Relaxed structures: BaPbZr2O6

Biaxial strain was applied to BaPbZr2O6 in the (001) plane. Positive strain is tensile. The atoms and the rest of the lattice relaxed, so that the only stress is the imposed one.

BaPbZr2O6 (Pmm2), -1% biaxial strain in the (001) plane, relaxed in PBEsol (VASP):
{"group": "Pmm2", "cell": {"a": 4.123, "b": 8.241, "c": 4.238}, "sites": [["Ba", "1d", 0.5, 0.5, 0.4075], ["O", "1a", 0, 0, 0.9888], ["O", "1b", 0, 0.5, 0.9402], ["O", "2g", 0, 0.26, 0.4356], ["O", "2h", 0.5, 0.2441, 0.9641], ["Pb", "1c", 0.5, 0, 0.3262], ["Zr", "2g", 0, 0.2495, 0.909]]}

BaPbZr2O6 (Pmm2), -2% biaxial strain in the (001) plane, relaxed in PBEsol (VASP):
{"group": "Pmm2", "cell": {"a": 4.081, "b": 8.158, "c": 4.288}, "sites": [["Ba", "1d", 0.5, 0.5, 0.401], ["O", "1a", 0, 0, 0.9933], ["O", "1b", 0, 0.5, 0.9426], ["O", "2g", 0, 0.2586, 0.4364], ["O", "2h", 0.5, 0.2441, 0.9681], ["Pb", "1c", 0.5, 0, 0.3291], ["Zr", "2g", 0, 0.249, 0.9024]]}

BaPbZr2O6 (Pmm2), -3% biaxial strain in the (001) plane, relaxed in PBEsol (VASP):
{"group": "Pmm2", "cell": {"a": 4.04, "b": 8.074, "c": 4.355}, "sites": [["Ba", "1d", 0.5, 0.5, 0.3928], ["O", "1a", 0, 0, 0.9986], ["O", "1b", 0, 0.5, 0.946], ["O", "2g", 0, 0.2576, 0.4385], ["O", "2h", 0.5, 0.2439, 0.9729], ["Pb", "1c", 0.5, 0, 0.3301], ["Zr", "2g", 0, 0.2485, 0.8949]]}

BaPbZr2O6 (Pmm2), -3% biaxial strain in the (001) plane, other dimensions held, relaxed in PBEsol (VASP):
{"group": "Pmm2", "cell": {"a": 4.04, "b": 8.074, "c": 4.201}, "sites": [["Ba", "1d", 0.5, 0.5, 0.4056], ["O", "1a", 0, 0, 0.9952], ["O", "1b", 0, 0.5, 0.9393], ["O", "2g", 0, 0.2584, 0.4297], ["O", "2h", 0.5, 0.2437, 0.9661], ["Pb", "1c", 0.5, 0, 0.3418], ["Zr", "2g", 0, 0.2484, 0.9033]]}
